Relaxed structures: CdIn2O4

One point defect at a time was put into CdIn2O4: O vacancy; Cd vacancy; H interstitial. The perfect cell has 28 atoms. Its lattice was held, and the atoms relaxed.

A neutral O vacancy in CdIn2O4 (Fd-3m), 28-atom cell, relaxed in PBE:
27
Lattice="0 4.6581 -4.6581 0 4.6581 4.6581 9.3161 0 0" pbc="T T T"
O 1.046 3.631 -3.598
In 8.134 3.51 -3.486
O 8.033 3.382 -1.276
O 1.326 5.986 -1.261
In 5.821 3.478 -1.18
In 3.521 5.808 -1.173
In 8.134 1.172 -1.148
O 1.046 1.06 -1.027
O 3.61 3.623 -1.036
O 5.71 5.697 -1.039
Cd 0.008 4.671 0.013
O 5.71 3.619 1.039
O 3.619 5.695 1.037
O 8.29 1.06 1.06
In 3.521 3.485 1.15
In 1.171 1.18 1.18
In 5.836 5.828 1.17
O 3.385 1.293 1.293
O 1.326 3.397 1.328
O 8.043 5.955 1.297
O 5.924 8.037 1.264
Cd 6.982 2.336 2.336
Cd 2.341 6.982 2.324
O 5.924 5.922 3.379
In 1.157 3.52 3.52
O 8.29 3.621 3.621
Cd 4.483 4.473 4.473

A neutral Cd vacancy in CdIn2O4 (Fd-3m), 28-atom cell, spin-polarized, relaxed in PBE:
{"group": "P-4m2", "cell": {"a": 6.588, "c": 9.316}, "sites": [["Cd", "1a", 0, 0, 0], ["Cd", "2g", 0, 0.5, 0.7472], ["In", "4j", 0, 0.2436, 0.3732], ["In", "4k", 0.2483, 0.5, 0.1227], ["O", "4j", 0, 0.2229, 0.6121], ["O", "4j", 0, 0.2747, 0.135], ["O", "4k", 0.2041, 0.5, 0.358], ["O", "4k", 0.2772, 0.5, 0.8863]]}
